Computed properties of PdInSn (Ima2)

PdInSn was built from AgInSn (Ima2) by replacing Ag by Pd.

r2SCAN: meta-GGA DFT, gave the structure
HSE06: hybrid DFT, relaxed for itself
PBEsol: plane-wave DFT, relaxed for itself
PET-OMat-S: machine-learned potential, relaxed for itself

Computing times, on virtual CPUs of a shared AMD EPYC server
Method | k-points | One run
r2SCAN | 8×8×8 | 1.7 min on 1 CPU
PBEsol | 8×8×8 | 62 s on 1 CPU
r2SCAN+rVV10 | 8×8×8 | 72 s on 1 CPU
HSE06 | 7×7×7 | 72 s on 6 CPUs
PET-OMat-S | n/a | under 1 s on 1 CPU
One run is the wall time to compute the 6-atom cell from scratch, at fixed geometry with those k-points, plus any analysis of its bands, orbitals and charges, which differs between methods.

HSE06 tends to make a metal's bands too wide and its moments too large, so a GGA is often nearer to measurement. The density of states is a broadened average over interpolated bands, and can be 20% or more from the value at the Fermi level itself.

{"space_group": "Ima2 (No. 46)", "abc_angstrom": [5.697, 6.586, 6.566], "angles": [90, 90, 90], "sites": [["Pd", "4a", 0, 0, 0], ["In", "4b", 0.25, 0.6619, 0.1619], ["Sn", "4b", 0.25, 0.1595, 0.342]]}

At 0 K, r2SCAN finds no imaginary vibration at the zone centre.

Property | r2SCAN | HSE06 | PBEsol | PET-OMat-S
Formation energy (eV/atom) | −0.382 | −0.497 | −0.439 | −0.386
Volume per atom (Å³) | 20.53 | 20.47 | 20.08 | 21.43
Bulk modulus (GPa) | n/a | n/a | 101 | 73
Density of states at E_F (states/eV per atom) | 0.33 | 0.30 | 0.35 | n/a
Highest phonon at Γ (cm⁻¹) | 195 | 195 | 204 | 170

It has no band gap in r2SCAN, and the states at the Fermi level are mainly Sn p and In p. It has none in HSE06 either.